Relaxed structures: CrMn3S6

One point defect at a time was put into CrMn3S6: Mn vacancy (site 2 of 2); F interstitial. The perfect cell has 30 atoms. Its lattice was held, and the atoms relaxed.

CrMn3S6 (R-3), spin-polarized, relaxed in PBEsol:
{"group": "R-3", "cell": {"a": 5.675, "c": 15.961}, "sites": [["Cr", "3b", 0, 0, 0.5], ["Mn", "3a", 0, 0, 0], ["Mn", "6c", 0, 0, 0.3281], ["S", "18f", 0.0021, 0.34, 0.251]]}

A neutral Mn vacancy (site 2 of 2) in CrMn3S6 (R-3), 30-atom cell, spin-polarized, relaxed in PBEsol:
29
Lattice="-2.8373 4.9143 0 2.8373 4.9143 0 0 0 -15.9612" pbc="T T T"
Mn 0 0 -15.954
Mn 0 6.552 -15.915
S -0.918 1.659 -14.652
S 1.86 3.29 -14.652
S -0.942 4.88 -14.652
Cr 0 3.276 -13.264
S 0.945 1.664 -11.877
S -1.869 3.264 -11.877
S 0.924 4.901 -11.877
Mn 0 0 -10.588
Mn 0 6.552 -10.561
Mn 0 3.276 -10.494
S -0.936 4.935 -9.247
S 1.869 6.55 -9.247
S -0.932 8.172 -9.247
Cr 0 0 -7.856
S 0.933 1.657 -6.675
S -1.869 3.278 -6.675
S 0.936 4.894 -6.675
Mn 0 6.552 -5.451
Mn 0 3.276 -5.403
S -0.949 4.942 -4.139
S 1.869 6.536 -4.139
S -0.92 8.179 -4.139
Cr 0 6.552 -2.822
S 0.954 4.944 -1.335
S -1.87 6.53 -1.335
S 0.915 8.183 -1.335
Mn 0 3.276 -0.08

A neutral F interstitial in CrMn3S6 (R-3), 30-atom cell, spin-polarized, relaxed in PBEsol:
31
Lattice="-2.8373 4.9143 0 2.8373 4.9143 0 0 0 -15.9612" pbc="T T T"
Mn 0 0 -15.836
Mn 0 6.552 -15.759
S -0.894 1.668 -14.576
S 1.84 3.306 -14.576
S -0.946 4.854 -14.576
Cr 0 3.276 -13.245
S 0.921 4.917 -11.947
S -1.877 6.572 -11.947
S 0.956 8.168 -11.947
Mn 0 0 -10.727
Mn 0 3.276 -10.566
Mn 0 6.552 -10.64
S -0.96 4.934 -9.341
S 1.881 6.53 -9.341
S -0.921 8.192 -9.341
Cr 0 0 -8.033
S 0.913 1.634 -6.724
S -1.878 3.307 -6.724
S 0.966 4.888 -6.724
Mn 0 6.552 -5.496
Mn 0 3.276 -5.437
Mn 0 0 -5.328
S -0.903 4.954 -4.129
S 1.836 6.57 -4.129
S -0.933 8.134 -4.129
Cr 0 6.552 -2.679
F 0 3.276 -2.455
S 0.995 5.064 -1.187
S -1.787 6.435 -1.187
S 0.792 8.158 -1.187
Mn 0 3.276 -0.121
